Crystal record: CsRbMnHgF6 (P42/mmc)

This crystal was modelled from Rb2MoHgF6 (Fm-3m) by replacing Mo by Mn, then replacing 50% of the Rb by Cs in an ordered pattern, then rearranging the Cs and Rb atoms into a pattern of space group P42/mmc. Relaxed with PBEsol (Quantum ESPRESSO) in place of PBEsol (VASP), this cell has a mean distance to the nearest neighbour of 2.22 Å in place of 2.27 Å, so its geometry is uncertain.

VASP relaxed the cell in PBEsol, with PBE PAW potentials (F, Mn_pv, Rb_sv, Cs_sv, Hg), a 520 eV cutoff, Gaussian smearing of 0.02 eV. That geometry also served for the hybrid HSEsol (VASP).

Computing times, on virtual CPUs of a shared server
Method | k-points | One run
PBEsol (VASP) | 3×3×2 | 4 min on 12 CPUs
HSEsol (VASP) | 2×2×1 | 17 min on 16 CPUs
One run is the wall time to compute the 20-atom cell from scratch, at fixed geometry with those k-points, plus any analysis of its bands, orbitals and charges, which differs between methods.

Spin-orbit coupling is left out of the properties listed below, though the crystal holds Hg. The formation energy's elemental references include antiferromagnetic fcc Mn. The spins were started parallel, and another order may lie lower.

The crystal is tetragonal (P42/mmc). Its primitive cell in POSCAR format:
CsRbMnHgF6
1.0
4.4152 0 4.4152
4.4152 0 -4.4152
0 8.7571 0
F Cs Rb Mn Hg
12 2 2 2 2
Direct
0.7358 0.7261 0.5
0.2261 0.2358 0
0.7358 0.2739 0.5
0.2261 0.7642 0
0.2642 0.2739 0.5
0.7739 0.7642 0
0 0 0.2278
0.5 0.5 0.7278
0 0 0.7722
0.5 0.5 0.2722
0.2642 0.7261 0.5
0.7739 0.2358 0
0.5 0 0.75
0.5 0 0.25
0 0.5 0.25
0 0.5 0.75
0 0 0
0.5 0.5 0.5
0 0 0.5
0.5 0.5 0

At 0 K, the machine-learned potential MACE-MPA-0+D3(BJ) finds no imaginary vibration in a supercell of 80 atoms. In PBEsol another ordering, of space group P4/nmm, lies 79 meV/atom lower.

Property | Method and value
Band gap (eV) | PBEsol gives 0.00, HSEsol gives 0.56
Formation energy (eV/atom) | PBEsol gives −2.287
Spin moment per atom (μB) | PBEsol gives 0.49, HSEsol gives 0.50
Volume per atom (Å³) | PBEsol gives 17.07

It has no band gap in PBEsol. In Quantum ESPRESSO, PBEsol converged to another spin state. Local-orbital PBE+U in the program SIESTA disagrees on the band gap, giving 1.35 eV.